Relaxed structures: Y2Se3

In a sheet of Y2Se3, every Se atom was replaced by S or Te. Each began in the structure of Y2Se3, and the atoms and the in-plane lattice relaxed within its symmetry.

A sheet of Y2S3, relaxed in PBE (VASP):
5
Lattice="4.019 0 0 -2.0095 3.4806 0 0 0 19.1685" pbc="T T F"
S 2.01 1.16 6.564
Y 0 2.32 7.79
S 0 0 9.584
Y 2.01 1.16 11.379
S 0 2.32 12.604

A sheet of Y2Te3, relaxed in PBE (VASP):
5
Lattice="4.3911 0 0 -2.1955 3.8028 0 0 0 19.9952" pbc="T T F"
Te 2.196 1.268 6.411
Y 0 2.535 7.987
Te 0 0 9.998
Y 2.196 1.268 12.008
Te 0 2.535 13.584

A sheet of Y2S3, held on the lattice of Y2Se3, relaxed in PBE (VASP):
5
Lattice="4.1515 0 0 -2.0757 3.5953 0 0 0 19.742" pbc="T T F"
S 2.076 1.198 6.972
Y 0 2.397 8.109
S 0 0 9.871
Y 2.076 1.198 11.633
S 0 2.397 12.77
